Relaxed structures: YbNbO4

In YbNbO4, a fraction x of the Nb atoms was replaced by As. Every composition used one cell of 12 atoms with 2 of these sites, and the atoms and the lattice relaxed.

YbNbO4 (I41/amd), relaxed in TPSS (VASP):
{"group": "I4_1/amd", "origin": 2, "cell": {"a": 7.167, "c": 6.61}, "sites": [["Nb", "4a", 0, 0.25, 0.875], ["O", "16h", 0, 0.0554, 0.6909], ["Yb", "4b", 0, 0.25, 0.375]]}

Yb2NbAsO8 (I-4m2), relaxed in PBEsol (VASP):
{"group": "I-4m2", "cell": {"a": 7.033, "c": 6.386}, "sites": [["As", "2b", 0, 0, 0.5], ["Nb", "2d", 0, 0.5, 0.75], ["O", "8i", 0, 0.1834, 0.3236], ["O", "8i", 0, 0.3077, 0.9444], ["Yb", "2a", 0, 0, 0], ["Yb", "2c", 0, 0.5, 0.25]]}

Yb2NbAsO8 (I-4m2), relaxed in r2SCAN (VASP):
{"group": "I-4m2", "cell": {"a": 7.035, "c": 6.415}, "sites": [["As", "2b", 0, 0, 0.5], ["Nb", "2d", 0, 0.5, 0.75], ["O", "8i", 0, 0.183, 0.3271], ["O", "8i", 0, 0.3075, 0.9436], ["Yb", "2a", 0, 0, 0], ["Yb", "2c", 0, 0.5, 0.25]]}

Yb2NbAsO8 (I-4m2), relaxed in TPSS (VASP):
{"group": "I-4m2", "cell": {"a": 7.094, "c": 6.437}, "sites": [["As", "2b", 0, 0, 0.5], ["Nb", "2d", 0, 0.5, 0.75], ["O", "8i", 0, 0.1826, 0.324], ["O", "8i", 0, 0.3081, 0.944], ["Yb", "2a", 0, 0, 0], ["Yb", "2c", 0, 0.5, 0.25]]}

YbAsO4 (I41/amd), relaxed in HSE06 (VASP):
{"group": "I4_1/amd", "origin": 2, "cell": {"a": 6.949, "c": 6.221}, "sites": [["As", "4a", 0, 0.25, 0.875], ["O", "16h", 0, 0.0669, 0.6967], ["Yb", "4b", 0, 0.25, 0.375]]}

YbAsO4 (I41/amd), relaxed in PBEsol (VASP):
{"group": "I4_1/amd", "origin": 2, "cell": {"a": 6.95, "c": 6.225}, "sites": [["As", "4a", 0, 0.25, 0.875], ["O", "16h", 0, 0.0659, 0.6934], ["Yb", "4b", 0, 0.25, 0.375]]}

YbAsO4 (I41/amd), relaxed in r2SCAN (VASP):
{"group": "I4_1/amd", "origin": 2, "cell": {"a": 6.943, "c": 6.235}, "sites": [["As", "4a", 0, 0.25, 0.875], ["O", "16h", 0, 0.0662, 0.6963], ["Yb", "4b", 0, 0.25, 0.375]]}
